Relaxed structures: Pb2BiTaO6

In Pb2BiTaO6, every Pb atom was replaced by Ca, Sn or Ba. Each began in the structure of Pb2BiTaO6, and the atoms and the lattice relaxed within its symmetry.

Ca2BiTaO6 (Pmm2), unstable to distortion according to a learned potential, relaxed in r2SCAN+rVV10 (VASP):
{"group": "Pmm2", "cell": {"a": 3.877, "b": 7.737, "c": 5.384}, "sites": [["Bi", "1d", 0.5, 0.5, 0.3631], ["Ca", "2g", 0, 0.2754, 0.8052], ["O", "1a", 0, 0, 0.5149], ["O", "1b", 0, 0.5, 0.5492], ["O", "1c", 0.5, 0, 0.0806], ["O", "1d", 0.5, 0.5, 0.9508], ["O", "2h", 0.5, 0.2272, 0.5643], ["Ta", "1c", 0.5, 0, 0.4219]]}

Ba2BiTaO6 (Pmm2), relaxed in r2SCAN+rVV10 (VASP):
{"group": "Pmm2", "cell": {"a": 4.087, "b": 8.025, "c": 5.277}, "sites": [["Ba", "2g", 0, 0.2543, 0.8737], ["Bi", "1d", 0.5, 0.5, 0.4076], ["O", "1a", 0, 0, 0.412], ["O", "1b", 0, 0.5, 0.5633], ["O", "1c", 0.5, 0, 0.0324], ["O", "1d", 0.5, 0.5, 0.9899], ["O", "2h", 0.5, 0.2129, 0.541], ["Ta", "1c", 0.5, 0, 0.385]]}

Ba2BiTaO6 (Pmm2), held on the lattice of Pb2BiTaO6, relaxed in r2SCAN+rVV10 (VASP):
{"group": "Pmm2", "cell": {"a": 3.922, "b": 7.934, "c": 5.314}, "sites": [["Ba", "2g", 0, 0.2545, 0.8787], ["Bi", "1d", 0.5, 0.5, 0.4018], ["O", "1a", 0, 0, 0.4164], ["O", "1b", 0, 0.5, 0.5756], ["O", "1c", 0.5, 0, 0.0306], ["O", "1d", 0.5, 0.5, 0.9822], ["O", "2h", 0.5, 0.2156, 0.5368], ["Ta", "1c", 0.5, 0, 0.382]]}
